Relaxed structures: CsGeI3

The amount of S in CsGeI3 was varied, by putting it in place of one I atom in cells of 35, 20 and 10 atoms. In each cell the atoms and the lattice relaxed.

CsGeI3 (R3m), relaxed in LDA (Quantum ESPRESSO):
{"group": "R3m", "cell": {"a": 8.129, "c": 10.217}, "sites": [["Cs", "3a", 0, 0, 0.9871], ["Ge", "3a", 0, 0, 0.5172], ["I", "9b", 0.0062, 0.5031, 0.9839]]}

CsGeI3 (R3m), relaxed in TPSS (VASP):
{"group": "R3m", "cell": {"a": 8.527, "c": 11.027}, "sites": [["Cs", "3a", 0, 0, 0.9923], ["Ge", "3a", 0, 0, 0.5226], ["I", "9b", 0.1695, 0.339, 0.3137]]}

S substituting for I in CsGeI3 (R3m), 4.76% S, relaxed in r2SCAN (VASP):
35
Lattice="0.0298 -0.232 -10.4835 -8.3889 -9.798 -3.6877 -12.6513 2.5446 3.5851" pbc="T T T"
Cs -8.369 -9.913 -14.093
I -6.305 -3.913 -10.772
Cs -12.563 -7.548 -10.689
I -8.375 -7.487 -10.671
I -16.621 -7.437 -10.668
Ge -12.628 -1.848 -9.039
Ge -4.178 -2.393 -8.658
I -14.678 -1.129 -7.346
I -10.572 -1.124 -7.34
I -12.567 -5.066 -7.213
Cs -8.4 -5.079 -7.223
Cs -16.77 -4.972 -7.191
I -10.431 -9.049 -7.075
I -6.28 -1.516 -7.146
I -2.123 -1.426 -7.117
Ge -12.608 -7.1 -5.349
Ge -8.452 0.044 -5.045
I -10.539 -6.156 -3.803
I -6.235 -6.182 -3.821
I -14.674 -6.129 -3.829
I -8.531 -2.5 -3.806
I -16.869 -2.633 -3.741
Cs -4.254 -2.597 -3.732
Cs -12.629 -2.43 -3.618
I -6.321 0.942 -3.56
I -10.458 1.172 -3.58
I -18.951 -6.404 -3.543
Ge -16.815 -4.704 -1.677
Ge -8.446 -4.864 -1.591
Ge -12.624 2.022 -1.088
I -14.74 -3.587 -0.265
S -12.586 -0.143 -0.317
I -10.476 -3.705 -0.18
Cs -8.421 -0.046 -0.131
I -4.314 0.005 0.066

S substituting for I in CsGeI3 (R3m), 4.76% S, relaxed in PBEsol (GPAW):
35
Lattice="-0.0032 -0.0664 -10.1007 -8.2118 -9.5073 -3.4307 -12.3121 2.3912 3.3785" pbc="T T T"
I -6.145 -3.638 -10.291
Cs -12.298 -7.206 -10.226
I -8.215 -7.201 -10.192
I -16.32 -7.136 -10.197
Ge -12.314 -1.831 -8.762
Ge -4.1 -2.291 -8.441
I -14.359 -1.123 -6.959
I -10.273 -1.079 -6.965
Cs -16.399 -4.799 -6.891
I -12.282 -4.798 -6.904
Cs -8.227 -4.822 -6.889
I -6.189 -1.298 -6.851
I -10.267 -8.523 -6.79
I -2.055 -1.269 -6.837
Ge -12.317 -6.957 -5.172
Ge -8.231 0.012 -5.003
I -14.393 -5.964 -3.556
I -6.164 -5.948 -3.559
I -16.448 -2.492 -3.593
I -8.278 -2.427 -3.562
I -10.262 -5.959 -3.534
Cs -4.097 -2.44 -3.532
Cs -12.315 -2.346 -3.457
I -10.268 1.171 -3.478
Cs -8.221 -9.433 -3.414
I -18.468 -6.129 -3.41
I -6.13 1.071 -3.442
Ge -16.397 -4.674 -1.694
Ge -8.231 -4.798 -1.594
Ge -12.3 1.951 -1.271
S -12.293 -0.175 -0.34
I -14.35 -3.533 -0.176
I -10.266 -3.587 -0.128
Cs -8.239 -0.051 -0.146
I -4.16 0.026 -0.023

S substituting for I in CsGeI3 (R3m), 8.33% S, relaxed in r2SCAN (VASP):
20
Lattice="-8.401 -4.7697 3.4952 0 9.6034 3.586 -8.401 4.7697 -3.4952" pbc="T T T"
Ge -12.551 2.41 -1.556
Ge -4.251 2.41 -1.556
I -10.5 3.672 -0.22
I -6.302 3.672 -0.22
I -8.401 7.56 -0.105
Cs -8.401 0 0.02
Ge -8.401 4.14 2.451
I -14.719 6.296 3.149
I -2.083 6.296 3.149
S -8.401 2.107 3.258
I -10.581 -1.283 3.385
I -6.221 -1.283 3.385
Cs -12.685 2.412 3.365
Cs -4.117 2.412 3.365
I -12.34 9.63 3.37
I -4.462 9.63 3.37
Cs -8.401 -4.635 3.507
I -10.441 5.718 3.505
I -6.361 5.718 3.505
Ge -8.401 0.459 5.266

S substituting for I in CsGeI3 (R3m), 8.33% S, relaxed in PBEsol (GPAW):
20
Lattice="-8.1753 -4.7098 3.3891 0 9.4031 3.3684 -8.1753 4.7098 -3.3891" pbc="T T T"
Ge -12.25 2.352 -1.618
Ge -4.101 2.352 -1.618
I -10.191 3.624 -0.178
I -6.159 3.624 -0.178
I -8.175 7.331 -0.136
Cs -8.175 0.048 -0.019
Ge -8.175 4.052 2.191
I -14.28 6.07 3.089
I -2.07 6.07 3.089
S -8.175 2.091 3.172
Cs -12.269 2.357 3.216
Cs -4.081 2.357 3.216
I -12.086 9.404 3.202
I -4.264 9.404 3.202
I -10.22 -1.226 3.267
I -6.131 -1.226 3.267
I -10.197 5.748 3.289
I -6.154 5.748 3.289
Ge -8.175 0.243 5.018
Cs -8.175 4.772 6.695

S substituting for I in CsGeI3 (R3m), 16.7% S, relaxed in r2SCAN (VASP):
10
Lattice="4.2038 6.9298 0.8046 8.4077 0 0 4.2038 1.5432 -6.8036" pbc="T T T"
I 6.359 4.561 -6.358
I 10.457 4.561 -6.358
Ge 12.612 6.945 -4.497
I 6.359 1.035 -3.862
I 10.457 1.035 -3.862
I 12.612 4.351 -2.917
Cs 8.408 4.489 -2.723
Ge 4.204 1.998 -0.995
Cs 12.612 6.632 0.305
S 8.408 6.656 0.339

S substituting for I in CsGeI3 (R3m), 16.7% S, relaxed in PBEsol (GPAW):
10
Lattice="4.1089 6.7755 0.6903 8.2177 0 0 4.1089 1.5997 -6.6202" pbc="T T T"
I 6.175 4.598 -6.211
I 10.26 4.598 -6.211
Ge 12.327 6.801 -4.472
I 6.175 1.063 -3.709
I 10.26 1.063 -3.709
I 12.327 4.292 -2.896
Cs 8.218 4.408 -2.732
Ge 4.109 1.973 -1.053
S 8.218 6.482 0.198
Cs 12.327 6.513 0.241

S substituting for I in CsGeI3 (R3m), 16.7% S, relaxed in LDA (Quantum ESPRESSO):
10
Lattice="4.0117 6.655 0.6316 8.0235 0 0 4.0117 1.615 -6.4868" pbc="T T T"
I 6.005 4.567 -6.092
I 10.042 4.567 -6.092
Ge 12.035 6.693 -4.435
I 6.005 1.08 -3.622
I 10.042 1.08 -3.622
I 12.035 4.253 -2.839
Cs 8.023 4.334 -2.724
Ge 4.012 1.937 -1.067
S 8.023 6.348 0.121
Cs 12.035 6.412 0.212

S substituting for I in CsGeI3 (R3m), 16.7% S, relaxed in TPSS (VASP):
10
Lattice="4.2612 6.9847 0.7992 8.5224 0 0 4.2612 1.5666 -6.8535" pbc="T T T"
I 6.454 4.627 -6.416
I 10.59 4.627 -6.416
Ge 12.784 6.993 -4.541
I 6.454 1.038 -3.875
I 10.59 1.038 -3.875
I 12.784 4.375 -2.967
Cs 8.522 4.545 -2.727
Ge 4.261 2.02 -1.02
S 8.522 6.71 0.332
Cs 12.784 6.683 0.293
